Relaxed structures: AlBCO

Sheets with different numbers of (0001) layers were taken from layered AlBCO, stacked as in the bulk. Indices refer to the conventional cell of the ordered crystal (P3m1). Each sheet stands free in vacuum, and its atoms and in-plane lattice relaxed.

A sheet of AlBCO (P3m1), 1 layer, relaxed in rev-vdW-DF2 (VASP):
4
Lattice="2.833 0 0 -1.4165 2.4535 0 0 0 15.7746" pbc="T T F"
B 0 0 6.487
C 1.417 0.818 6.595
Al 1.417 0.818 8.58
O 0 0 9.291

A sheet of AlBCO (P3m1), 2 layers, relaxed in rev-vdW-DF2 (VASP):
8
Lattice="2.8354 0 0 -1.4177 2.4555 0 0 0 21.5042" pbc="T T F"
B 0 0 6.536
C 1.418 0.819 6.643
Al 1.418 0.819 8.629
O 0 0 9.335
B 0 0 12.164
C 1.418 0.819 12.279
Al 1.418 0.819 14.264
O 0 0 14.974

A sheet of AlBCO (P3m1), 3 layers, relaxed in rev-vdW-DF2 (VASP):
12
Lattice="2.8363 0 0 -1.4181 2.4563 0 0 0 27.2338" pbc="T T F"
B 0 0 6.592
C 1.418 0.819 6.7
Al 1.418 0.819 8.686
O 0 0 9.391
B 0 0 12.213
C 1.418 0.819 12.327
Al 1.418 0.819 14.313
O 0 0 15.018
B 0 0 17.837
C 1.418 0.819 17.952
Al 1.418 0.819 19.938
O 0 0 20.646

A sheet of AlBCO (P3m1), 5 layers, relaxed in rev-vdW-DF2 (VASP):
20
Lattice="2.8376 0 0 -1.4188 2.4574 0 0 0 38.693" pbc="T T F"
B 0 0 6.665
C 1.419 0.819 6.774
Al 1.419 0.819 8.764
O 0 0 9.461
B 0 0 12.302
C 1.419 0.819 12.413
Al 1.419 0.819 14.402
O 0 0 15.099
B 0 0 17.943
C 1.419 0.819 18.054
Al 1.419 0.819 20.043
O 0 0 20.74
B 0 0 23.589
C 1.419 0.819 23.7
Al 1.419 0.819 25.69
O 0 0 26.387
B 0 0 29.225
C 1.419 0.819 29.336
Al 1.419 0.819 31.324
O 0 0 32.033
